Relaxed structures: Cu6AlGa

Hydrostatic pressure was applied to Cu6AlGa. The atoms and the lattice relaxed at each pressure.

Cu6AlGa (Pmm2), relaxed in PBEsol (VASP):
{"group": "Pmm2", "cell": {"a": 4.184, "b": 5.154, "c": 4.457}, "sites": [["Al", "1d", 0.5, 0.5, 0.3313], ["Cu", "1b", 0, 0.5, 0.6687], ["Cu", "1c", 0.5, 0, 0.3313], ["Cu", "2g", 0, 0.2511, 0.1659], ["Cu", "2h", 0.5, 0.2496, 0.8349], ["Ga", "1a", 0, 0, 0.667]]}

Cu6AlGa (Pmm2), at 5 GPa, relaxed in PBEsol (VASP):
{"group": "Pmm2", "cell": {"a": 4.143, "b": 5.1, "c": 4.41}, "sites": [["Al", "1d", 0.5, 0.5, 0.3314], ["Cu", "1b", 0, 0.5, 0.6687], ["Cu", "1c", 0.5, 0, 0.3314], ["Cu", "2g", 0, 0.251, 0.166], ["Cu", "2h", 0.5, 0.2496, 0.8348], ["Ga", "1a", 0, 0, 0.667]]}

Cu6AlGa (Pmm2), at 10 GPa, relaxed in PBEsol (VASP):
{"group": "Pmm2", "cell": {"a": 4.108, "b": 5.054, "c": 4.37}, "sites": [["Al", "1d", 0.5, 0.5, 0.3315], ["Cu", "1b", 0, 0.5, 0.6687], ["Cu", "1c", 0.5, 0, 0.3314], ["Cu", "2g", 0, 0.2509, 0.1661], ["Cu", "2h", 0.5, 0.2496, 0.8346], ["Ga", "1a", 0, 0, 0.6669]]}

Cu6AlGa (Pmm2), at 15 GPa, relaxed in PBEsol (VASP):
{"group": "Pmm2", "cell": {"a": 4.076, "b": 5.012, "c": 4.335}, "sites": [["Al", "1d", 0.5, 0.5, 0.3317], ["Cu", "1b", 0, 0.5, 0.6686], ["Cu", "1c", 0.5, 0, 0.3315], ["Cu", "2g", 0, 0.2509, 0.1661], ["Cu", "2h", 0.5, 0.2496, 0.8346], ["Ga", "1a", 0, 0, 0.6668]]}
